Relaxed structures: Sr3Au2Rh2Ge4

In Sr3Au2Rh2Ge4, one Rh atom in 6 was replaced by Co, Ag or Ir. All runs used one cell of 33 atoms, in which the atoms and the lattice relaxed.

Sr3Au2Rh2Ge4 (C2/m), relaxed in r2SCAN:
{"group": "C2/m", "cell": {"a": 6.127, "b": 25.646, "c": 4.314, "beta": 134.72}, "sites": [["Au", "4g", 0, 0.1003, 0], ["Ge", "4g", 0, 0.2024, 0], ["Ge", "4h", 0, 0.452, 0.5], ["Rh", "4h", 0, 0.2496, 0.5], ["Sr", "2c", 0, 0, 0.5], ["Sr", "4g", 0, 0.3515, 0]]}

Sr3Au2Rh2Ge4 (C2/m), relaxed in PBEsol:
{"group": "C2/m", "cell": {"a": 6.062, "b": 25.563, "c": 4.256, "beta": 134.59}, "sites": [["Au", "4g", 0, 0.1002, 0], ["Ge", "4g", 0, 0.2016, 0], ["Ge", "4h", 0, 0.452, 0.5], ["Rh", "4h", 0, 0.2499, 0.5], ["Sr", "2c", 0, 0, 0.5], ["Sr", "4g", 0, 0.3513, 0]]}

Co substituting for Rh in Sr3Au2Rh2Ge4 (C2/m), 1 in 6, spin-polarized, relaxed in r2SCAN:
33
Lattice="4.3229 4.3571 0 8.6931 -4.4037 0 -2.1614 -2.1785 -12.6979" pbc="T T T"
Sr 2.179 -2.193 -12.696
Sr 2.159 2.178 -12.696
Ge 4.354 -4.388 -11.465
Ge 8.684 -4.404 -11.468
Ge 4.348 -0.015 -11.468
Au 0.008 -2.186 -10.139
Au 4.349 -2.199 -10.136
Au 8.683 -2.221 -10.136
Sr 6.512 -4.403 -8.898
Sr 2.169 -0.008 -8.897
Sr 6.52 -0.017 -8.898
Ge 4.428 -2.196 -7.505
Ge 8.604 -2.223 -7.505
Ge 4.331 2.171 -7.523
Rh 2.208 -2.223 -6.358
Co 6.516 -2.21 -6.36
Rh 10.823 -2.196 -6.358
Rh 0.029 -0.028 -6.339
Rh 4.31 0.013 -6.339
Rh 8.677 -0.031 -6.339
Ge 6.532 -4.315 -5.196
Ge 6.499 -0.104 -5.196
Ge 2.169 -0.008 -5.167
Sr 4.34 -2.216 -3.798
Sr 8.692 -2.203 -3.798
Sr 4.331 2.171 -3.803
Au 2.169 -0.008 -2.556
Au 6.499 -0.024 -2.564
Au 10.855 -0.038 -2.564
Ge 6.516 -2.21 -1.23
Ge 2.168 2.179 -1.232
Ge 6.494 2.162 -1.232
Sr 8.677 -0.031 -0.004

Co substituting for Rh in Sr3Au2Rh2Ge4 (C2/m), 1 in 6, spin-polarized, relaxed in PBEsol:
33
Lattice="4.2559 4.3166 0 8.504 -4.3088 0 -2.1279 -2.1583 -12.737" pbc="T T T"
Ge 4.251 -4.311 -11.51
Ge 0.002 0.001 -11.51
Ge 4.251 0.002 -11.51
Au -0.001 -2.157 -10.173
Au 4.253 -2.153 -10.172
Au 8.505 -2.153 -10.172
Sr 6.37 -4.319 -8.937
Sr 2.127 0.001 -8.923
Sr 6.387 0.013 -8.937
Ge 4.336 -2.158 -7.572
Ge 8.422 -2.148 -7.572
Ge 4.255 2.16 -7.579
Rh 2.151 -2.178 -6.373
Co 6.379 -2.153 -6.373
Rh 10.607 -2.128 -6.373
Rh 0 0.001 -6.366
Rh 4.253 0.002 -6.366
Rh 8.507 0.005 -6.366
Ge 6.374 -4.229 -5.165
Ge 6.383 -0.077 -5.165
Ge 2.127 0.001 -5.154
Sr 4.245 -2.165 -3.8
Sr 8.513 -2.141 -3.8
Sr 4.255 2.16 -3.818
Au 2.127 0.001 -2.563
Au 6.373 0.004 -2.565
Au 10.64 0.006 -2.565
Ge 6.379 -2.153 -1.226
Ge 2.134 2.159 -1.226
Ge 6.376 2.16 -1.226
Sr 8.505 -4.306 0.001
Sr 4.253 0 0.001
Sr 8.507 0.005 -0.001

Ag substituting for Rh in Sr3Au2Rh2Ge4 (C2/m), 1 in 6, relaxed in r2SCAN:
33
Lattice="4.3422 4.3666 0 8.7871 -4.4683 0 -2.1711 -2.1833 -12.7187" pbc="T T T"
Ge 8.782 -4.47 -11.488
Ge 4.411 -4.434 -11.486
Ge 4.381 -0.032 -11.488
Au 8.787 -2.266 -10.187
Au 0.017 -2.2 -10.174
Au 4.377 -2.237 -10.187
Sr 6.614 -4.451 -8.939
Sr 6.549 -0.051 -8.939
Sr 2.188 -0.017 -8.944
Ge 8.851 -2.276 -7.585
Ge 4.313 -2.226 -7.585
Ge 4.359 2.166 -7.552
Ag 6.582 -2.251 -6.381
Rh 10.952 -2.282 -6.367
Rh 2.211 -2.22 -6.367
Rh 8.753 -0.068 -6.339
Rh 0.032 -0.038 -6.34
Rh 4.345 0.004 -6.34
Ge 2.188 -0.017 -5.162
Ge 6.61 -4.534 -5.14
Ge 6.554 0.032 -5.14
Sr 8.775 -2.285 -3.781
Sr 4.389 -2.217 -3.781
Sr 4.359 2.166 -3.769
Au 6.567 -0.051 -2.539
Au 10.938 -0.084 -2.539
Au 2.188 -0.017 -2.543
Ge 6.582 -2.251 -1.233
Ge 2.171 2.182 -1.233
Ge 6.547 2.151 -1.233
Sr 8.753 -0.068 0.001
Sr 4.377 -0.03 0.001
Sr 4.341 4.363 0.001

Ag substituting for Rh in Sr3Au2Rh2Ge4 (C2/m), 1 in 6, relaxed in PBEsol:
33
Lattice="4.2882 4.334 0 8.6453 -4.4026 0 -2.1441 -2.167 -12.6988" pbc="T T T"
Sr 6.478 -2.213 -12.697
Ge 4.334 -4.38 -11.472
Ge -0.001 -0.002 -11.473
Ge 4.313 -0.021 -11.473
Au 0.011 -2.178 -10.162
Au 4.305 -2.204 -10.175
Au 8.651 -2.222 -10.175
Sr 6.506 -4.39 -8.924
Sr 2.156 -0.011 -8.924
Sr 6.451 -0.036 -8.924
Ge 4.246 -2.199 -7.599
Ge 8.711 -2.227 -7.599
Ge 4.3 2.156 -7.564
Rh 2.17 -2.19 -6.351
Ag 6.478 -2.213 -6.359
Rh 10.787 -2.235 -6.351
Rh 0.021 -0.025 -6.339
Rh 4.29 0.002 -6.339
Rh 8.622 -0.046 -6.34
Ge 6.493 -4.47 -5.106
Ge 2.156 -0.011 -5.13
Ge 6.463 0.045 -5.106
Sr 4.319 -2.185 -3.776
Sr 8.637 -2.241 -3.776
Sr 4.3 2.156 -3.772
Au 10.773 -0.058 -2.529
Au 2.156 -0.011 -2.537
Au 6.471 -0.033 -2.529
Ge 6.478 -2.213 -1.229
Ge 6.451 2.147 -1.228
Ge 2.148 2.164 -1.228
Sr 4.311 -0.021 0
Sr 4.288 4.332 0

Ir substituting for Rh in Sr3Au2Rh2Ge4 (C2/m), 1 in 6, relaxed in r2SCAN:
33
Lattice="4.3104 4.3522 0 8.6176 -4.349 0 -2.1552 -2.1761 -12.8371" pbc="T T T"
Ge 4.308 -4.35 -11.606
Ge 8.613 -4.351 -11.605
Ge 4.314 0.003 -11.605
Au -0.001 -2.176 -10.257
Au 4.309 -2.173 -10.267
Au 8.618 -2.175 -10.267
Sr 6.461 -4.351 -9.027
Sr 2.155 0.001 -9.022
Sr 6.466 0.003 -9.027
Ge 4.312 -2.174 -7.649
Ge 8.615 -2.174 -7.649
Ge 4.31 2.177 -7.638
Rh 8.617 -4.347 -6.409
Rh 2.151 -2.172 -6.427
Ir 6.463 -2.174 -6.43
Rh 4.31 -0.001 -6.409
Rh 8.619 0.002 -6.41
Rh 2.158 2.173 -6.427
Ge 6.463 -4.342 -5.189
Ge 2.155 0.001 -5.198
Ge 6.464 -0.006 -5.189
Sr 4.307 -2.177 -3.81
Sr 8.62 -2.171 -3.81
Sr 4.31 2.177 -3.815
Au 2.155 0.001 -2.579
Au 6.462 0.003 -2.569
Au 10.775 0.002 -2.569
Ge 6.463 -2.174 -1.233
Ge 2.16 2.174 -1.231
Ge 6.46 2.179 -1.231
Sr 0.001 0 0
Sr 4.309 0.001 0
Sr 8.619 0.002 -0.002

Ir substituting for Rh in Sr3Au2Rh2Ge4 (C2/m), 1 in 6, relaxed in PBEsol:
33
Lattice="4.2555 4.3154 0 8.5106 -4.315 0 -2.1277 -2.1577 -12.7901" pbc="T T T"
Ge 4.255 -4.315 -11.564
Ge -0.003 -0.002 -11.564
Ge 4.259 0.002 -11.564
Au 0 -2.158 -10.223
Au 4.255 -2.156 -10.233
Au 8.511 -2.159 -10.233
Sr 6.382 -4.315 -8.987
Sr 2.128 0 -8.983
Sr 6.384 0 -8.987
Ge 4.254 -2.158 -7.641
Ge 8.512 -2.157 -7.641
Ge 4.255 2.158 -7.63
Rh 8.51 -4.313 -6.392
Rh 2.125 -2.156 -6.397
Ir 6.383 -2.157 -6.4
Rh 4.256 -0.002 -6.392
Rh 8.511 0 -6.393
Rh 2.13 2.156 -6.397
Ge 2.128 0 -5.16
Ge 6.383 -4.311 -5.149
Ge 6.383 -0.003 -5.149
Sr 4.254 -2.16 -3.803
Sr 8.511 -2.155 -3.803
Sr 4.255 2.158 -3.808
Au 2.128 0 -2.566
Au 6.381 0.001 -2.557
Au 10.641 0 -2.557
Ge 6.383 -2.157 -1.227
Ge 2.131 2.156 -1.225
Ge 6.38 2.16 -1.225
Sr 0.001 0 0
Sr 4.255 0 0
Sr 8.511 0 -0.001
